Relaxed structures: BeH2

A uniaxial stress strained BeH2 along [100]. Positive strain is tensile. The atoms and the rest of the lattice relaxed, so that the only stress is the imposed one.

BeH2 (I-42d), relaxed in optB86b-vdW (VASP):
{"group": "I-42d", "cell": {"a": 3.972, "c": 6.063}, "sites": [["Be", "4a", 0, 0, 0], ["H", "8d", 0.1775, 0.75, 0.125]]}

BeH2 (I-42d), relaxed in BEEF-vdW (VASP):
{"group": "I-42d", "cell": {"a": 4.105, "c": 6.209}, "sites": [["Be", "4a", 0, 0, 0], ["H", "8d", 0.1509, 0.75, 0.125]]}

BeH2 (I-42d), -1.2% uniaxial strain along [100], relaxed in r2SCAN (VASP):
{"group": "I2_12_12_1", "cell": {"a": 3.952, "b": 3.992, "c": 6.065}, "sites": [["Be", "4c", 0, 0.25, 0.6255], ["H", "4a", 0.173, 0, 0.75], ["H", "4b", 0.25, 0.4221, 0.5]]}

BeH2 (I-42d), -1.2% uniaxial strain along [100], relaxed in PBEsol (Quantum ESPRESSO):
{"group": "I2_12_12_1", "cell": {"a": 3.875, "b": 3.915, "c": 5.918}, "sites": [["Be", "4c", 0, 0.25, 0.6255], ["H", "4a", 0.1929, 0, 0.75], ["H", "4b", 0.25, 0.4417, 0.5]]}

BeH2 (I-42d), -1.2% uniaxial strain along [100], relaxed in optB86b-vdW (VASP):
{"group": "I2_12_12_1", "cell": {"a": 3.924, "b": 3.964, "c": 6.084}, "sites": [["Be", "4c", 0, 0.25, 0.6255], ["H", "4a", 0.1805, 0, 0.75], ["H", "4b", 0.25, 0.4296, 0.5]]}

BeH2 (I-42d), -1.2% uniaxial strain along [100], relaxed in BEEF-vdW (VASP):
{"group": "I2_12_12_1", "cell": {"a": 4.056, "b": 4.094, "c": 6.224}, "sites": [["Be", "4c", 0, 0.25, 0.6254], ["H", "4a", 0.1542, 0, 0.75], ["H", "4b", 0.25, 0.4037, 0.5]]}

BeH2 (I-42d), -2.4% uniaxial strain along [100], relaxed in r2SCAN (VASP):
{"group": "I2_12_12_1", "cell": {"a": 3.904, "b": 3.984, "c": 6.087}, "sites": [["Be", "4c", 0, 0.25, 0.6259], ["H", "4a", 0.176, 0, 0.75], ["H", "4b", 0.25, 0.4242, 0.5]]}

BeH2 (I-42d), -2.4% uniaxial strain along [100], relaxed in PBEsol (Quantum ESPRESSO):
{"group": "I2_12_12_1", "cell": {"a": 3.828, "b": 3.908, "c": 5.941}, "sites": [["Be", "4c", 0, 0.25, 0.6261], ["H", "4a", 0.196, 0, 0.75], ["H", "4b", 0.25, 0.4435, 0.5]]}

BeH2 (I-42d), -2.4% uniaxial strain along [100], relaxed in optB86b-vdW (VASP):
{"group": "I2_12_12_1", "cell": {"a": 3.876, "b": 3.956, "c": 6.107}, "sites": [["Be", "4c", 0, 0.25, 0.6259], ["H", "4a", 0.1836, 0, 0.75], ["H", "4b", 0.25, 0.4317, 0.5]]}

BeH2 (I-42d), -2.4% uniaxial strain along [100], relaxed in BEEF-vdW (VASP):
{"group": "I2_12_12_1", "cell": {"a": 4.007, "b": 4.084, "c": 6.24}, "sites": [["Be", "4c", 0, 0.25, 0.6258], ["H", "4a", 0.1575, 0, 0.75], ["H", "4b", 0.25, 0.4065, 0.5]]}

BeH2 (I-42d), -3.6% uniaxial strain along [100], relaxed in r2SCAN (VASP):
{"group": "I2_12_12_1", "cell": {"a": 3.856, "b": 3.976, "c": 6.11}, "sites": [["Be", "4c", 0, 0.25, 0.6264], ["H", "4a", 0.179, 0, 0.75], ["H", "4b", 0.25, 0.4263, 0.5]]}

BeH2 (I-42d), -3.6% uniaxial strain along [100], relaxed in PBEsol (Quantum ESPRESSO):
{"group": "I2_12_12_1", "cell": {"a": 3.781, "b": 3.9, "c": 5.968}, "sites": [["Be", "4c", 0, 0.25, 0.6266], ["H", "4a", 0.199, 0, 0.75], ["H", "4b", 0.25, 0.4454, 0.5]]}

BeH2 (I-42d), -3.6% uniaxial strain along [100], relaxed in optB86b-vdW (VASP):
{"group": "I2_12_12_1", "cell": {"a": 3.829, "b": 3.948, "c": 6.131}, "sites": [["Be", "4c", 0, 0.25, 0.6264], ["H", "4a", 0.1866, 0, 0.75], ["H", "4b", 0.25, 0.4337, 0.5]]}

BeH2 (I-42d), -3.6% uniaxial strain along [100], relaxed in BEEF-vdW (VASP):
{"group": "I2_12_12_1", "cell": {"a": 3.957, "b": 4.073, "c": 6.257}, "sites": [["Be", "4c", 0, 0.25, 0.6262], ["H", "4a", 0.1608, 0, 0.75], ["H", "4b", 0.25, 0.4092, 0.5]]}

BeH2 (I-42d), -3.6% uniaxial strain along [100], other dimensions held, relaxed in r2SCAN (VASP):
{"group": "I2_12_12_1", "cell": {"a": 3.856, "b": 4.0, "c": 6.046}, "sites": [["Be", "4c", 0, 0.25, 0.6268], ["H", "4a", 0.1795, 0, 0.75], ["H", "4b", 0.25, 0.426, 0.5]]}

BeH2 (I-42d), -3.6% uniaxial strain along [100], other dimensions held, relaxed in PBEsol (Quantum ESPRESSO):
{"group": "I2_12_12_1", "cell": {"a": 3.781, "b": 3.922, "c": 5.898}, "sites": [["Be", "4c", 0, 0.25, 0.627], ["H", "4a", 0.1998, 0, 0.75], ["H", "4b", 0.25, 0.4453, 0.5]]}

BeH2 (I-42d), -3.6% uniaxial strain along [100], other dimensions held, relaxed in optB86b-vdW (VASP):
{"group": "I2_12_12_1", "cell": {"a": 3.829, "b": 3.972, "c": 6.064}, "sites": [["Be", "4c", 0, 0.25, 0.6268], ["H", "4a", 0.1871, 0, 0.75], ["H", "4b", 0.25, 0.4334, 0.5]]}

BeH2 (I-42d), -3.6% uniaxial strain along [100], other dimensions held, relaxed in BEEF-vdW (VASP):
{"group": "I2_12_12_1", "cell": {"a": 3.957, "b": 4.105, "c": 6.208}, "sites": [["Be", "4c", 0, 0.25, 0.6265], ["H", "4a", 0.1604, 0, 0.75], ["H", "4b", 0.25, 0.4083, 0.5]]}
